Relaxed structures: Ti3Se4

One point defect at a time was put into Ti3Se4: Ti vacancy; Se vacancy (6-fold site). The perfect cell has 28 atoms. Its lattice was held, and the atoms relaxed.

A neutral Ti vacancy in Ti3Se4 (P63/m), 28-atom cell, relaxed in PBE (VASP):
27
Lattice="0 0 -7.136 4.9637 -8.5974 0 -4.9637 -8.5974 0" pbc="T T T"
Se -1.715 -8.202 -6.255
Se 0.078 -11.47 -6.236
Ti 0.754 -7.464 -6.225
Se 2.955 -5.966 -6.246
Ti -1.929 -5.531 -6.225
Ti 1.097 -4.175 -6.238
Se -1.261 -3.102 -6.248
Se 1.244 -14.195 -4.46
Ti -1.12 -12.963 -4.46
Se -2.964 -11.169 -4.46
Ti -0.721 -9.736 -4.46
Se 1.707 -8.985 -4.46
Se -0.031 -5.722 -4.46
Se 0.078 -11.47 -2.684
Se -1.715 -8.202 -2.665
Ti 0.754 -7.464 -2.695
Se 2.955 -5.966 -2.674
Ti -1.929 -5.531 -2.695
Ti 1.097 -4.175 -2.682
Se -1.261 -3.102 -2.672
Se 1.23 -14.16 -0.892
Ti -1.147 -12.919 -0.892
Ti 1.952 -11.679 -0.892
Se -3.002 -11.161 -0.892
Ti -0.73 -9.76 -0.892
Se 1.74 -9.018 -0.892
Se -0.008 -5.748 -0.892

A neutral Se vacancy (6-fold site) in Ti3Se4 (P63/m), 28-atom cell, relaxed in PBE (VASP):
{"group": "P-6", "cell": {"a": 9.927, "c": 7.136}, "sites": [["Se", "1d", "1/3", "2/3", 0.5], ["Se", "2g", 0, 0, 0.2486], ["Se", "3j", 0.3169, 0.2915, 0], ["Se", "3k", 0.3162, 0.283, 0.5], ["Se", "6l", 0.0221, 0.3873, 0.2496], ["Ti", "3j", 0.0272, 0.2058, 0], ["Ti", "3k", 0.0263, 0.2031, 0.5], ["Ti", "6l", 0.156, 0.6907, 0.2586]]}
